Relaxed structures: CoPt5

In CoPt5, one Pt atom in 30 (site 3 of 5) was replaced by Ni or Pd. All runs used one cell of 36 atoms, in which the atoms and the lattice relaxed.

Ni substituting for Pt (site 3 of 5) in CoPt5 (Amm2), 1 in 30, spin-polarized, relaxed in PBEsol:
{"group": "Imm2", "cell": {"a": 8.137, "b": 9.045, "c": 14.086}, "sites": [["Co", "4d", 0, 0.2474, 0], ["Co", "8e", 0.1678, 0.2504, 0.4996], ["Ni", "2a", 0, 0, 0.109], ["Pt", "2a", 0, 0, 0.4455], ["Pt", "2a", 0, 0, 0.7775], ["Pt", "2b", 0, 0.5, 0.1095], ["Pt", "2b", 0, 0.5, 0.4467], ["Pt", "2b", 0, 0.5, 0.7765], ["Pt", "4c", 0.1637, 0, 0.9488], ["Pt", "4c", 0.1642, 0, 0.2744], ["Pt", "4c", 0.1665, 0.5, 0.9457], ["Pt", "4c", 0.1668, 0.5, 0.2771], ["Pt", "4c", 0.1673, 0, 0.6094], ["Pt", "4c", 0.17, 0.5, 0.6092], ["Pt", "4d", 0, 0.2499, 0.3391], ["Pt", "4d", 0, 0.2506, 0.6588], ["Pt", "8e", 0.1646, 0.2459, 0.1584], ["Pt", "8e", 0.167, 0.2496, 0.8392]]}

Pd substituting for Pt (site 3 of 5) in CoPt5 (Amm2), 1 in 30, spin-polarized, relaxed in PBEsol:
{"group": "Imm2", "cell": {"a": 8.152, "b": 9.078, "c": 14.116}, "sites": [["Co", "4d", 0, 0.2508, 0.9997], ["Co", "8e", 0.1683, 0.2508, 0.4998], ["Pd", "2a", 0, 0, 0.1087], ["Pt", "2a", 0, 0, 0.4457], ["Pt", "2a", 0, 0, 0.7767], ["Pt", "2b", 0, 0.5, 0.1091], ["Pt", "2b", 0, 0.5, 0.446], ["Pt", "2b", 0, 0.5, 0.7765], ["Pt", "4c", 0.1664, 0, 0.2766], ["Pt", "4c", 0.1664, 0.5, 0.2766], ["Pt", "4c", 0.1664, 0, 0.9457], ["Pt", "4c", 0.1665, 0.5, 0.9458], ["Pt", "4c", 0.1667, 0, 0.609], ["Pt", "4c", 0.1675, 0.5, 0.609], ["Pt", "4d", 0, 0.2497, 0.3394], ["Pt", "4d", 0, 0.2502, 0.6588], ["Pt", "8e", 0.1666, 0.25, 0.8393], ["Pt", "8e", 0.1667, 0.2496, 0.1596]]}
